Relaxed structures: PtPdHgIn

Hydrostatic pressure was applied to PtPdHgIn. The atoms and the lattice relaxed at each pressure.

PtPdHgIn (Pmmm), relaxed in r2SCAN (VASP) (doubtful):
{"group": "Pmmm", "cell": {"a": 3.8, "b": 4.279, "c": 4.336}, "sites": [["Hg", "1f", 0.5, 0.5, 0], ["In", "1d", 0.5, 0, 0.5], ["Pd", "1a", 0, 0, 0], ["Pt", "1g", 0, 0.5, 0.5]]}

PtPdHgIn (Pmmm), relaxed in PBEsol (VASP):
{"group": "Pmmm", "cell": {"a": 3.796, "b": 4.237, "c": 4.274}, "sites": [["Hg", "1f", 0.5, 0.5, 0], ["In", "1d", 0.5, 0, 0.5], ["Pd", "1a", 0, 0, 0], ["Pt", "1g", 0, 0.5, 0.5]]}

PtPdHgIn (Pmmm), at 4 GPa, relaxed in r2SCAN (VASP):
{"group": "Pmmm", "cell": {"a": 3.777, "b": 4.242, "c": 4.29}, "sites": [["Hg", "1f", 0.5, 0.5, 0], ["In", "1d", 0.5, 0, 0.5], ["Pd", "1a", 0, 0, 0], ["Pt", "1g", 0, 0.5, 0.5]]}

PtPdHgIn (Pmmm), at 4 GPa, relaxed in PBEsol (VASP):
{"group": "Pmmm", "cell": {"a": 3.773, "b": 4.202, "c": 4.233}, "sites": [["Hg", "1f", 0.5, 0.5, 0], ["In", "1d", 0.5, 0, 0.5], ["Pd", "1a", 0, 0, 0], ["Pt", "1g", 0, 0.5, 0.5]]}

PtPdHgIn (Pmmm), at 8 GPa, relaxed in r2SCAN (VASP):
{"group": "Pmmm", "cell": {"a": 3.756, "b": 4.211, "c": 4.251}, "sites": [["Hg", "1f", 0.5, 0.5, 0], ["In", "1d", 0.5, 0, 0.5], ["Pd", "1a", 0, 0, 0], ["Pt", "1g", 0, 0.5, 0.5]]}

PtPdHgIn (Pmmm), at 8 GPa, relaxed in PBEsol (VASP):
{"group": "Pmmm", "cell": {"a": 3.755, "b": 4.171, "c": 4.197}, "sites": [["Hg", "1f", 0.5, 0.5, 0], ["In", "1d", 0.5, 0, 0.5], ["Pd", "1a", 0, 0, 0], ["Pt", "1g", 0, 0.5, 0.5]]}

PtPdHgIn (Pmmm), at 12 GPa, relaxed in r2SCAN (VASP):
{"group": "Pmmm", "cell": {"a": 3.737, "b": 4.182, "c": 4.216}, "sites": [["Hg", "1f", 0.5, 0.5, 0], ["In", "1d", 0.5, 0, 0.5], ["Pd", "1a", 0, 0, 0], ["Pt", "1g", 0, 0.5, 0.5]]}

PtPdHgIn (Pmmm), at 12 GPa, relaxed in PBEsol (VASP):
{"group": "Pmmm", "cell": {"a": 3.738, "b": 4.142, "c": 4.166}, "sites": [["Hg", "1f", 0.5, 0.5, 0], ["In", "1d", 0.5, 0, 0.5], ["Pd", "1a", 0, 0, 0], ["Pt", "1g", 0, 0.5, 0.5]]}

PtPdHgIn (Pmmm), at 16 GPa, relaxed in r2SCAN (VASP) (doubtful):
{"group": "Pmmm", "cell": {"a": 3.721, "b": 4.155, "c": 4.186}, "sites": [["Hg", "1f", 0.5, 0.5, 0], ["In", "1d", 0.5, 0, 0.5], ["Pd", "1a", 0, 0, 0], ["Pt", "1g", 0, 0.5, 0.5]]}

PtPdHgIn (Pmmm), at 16 GPa, relaxed in PBEsol (VASP):
{"group": "Pmmm", "cell": {"a": 3.728, "b": 4.112, "c": 4.135}, "sites": [["Hg", "1f", 0.5, 0.5, 0], ["In", "1d", 0.5, 0, 0.5], ["Pd", "1a", 0, 0, 0], ["Pt", "1g", 0, 0.5, 0.5]]}
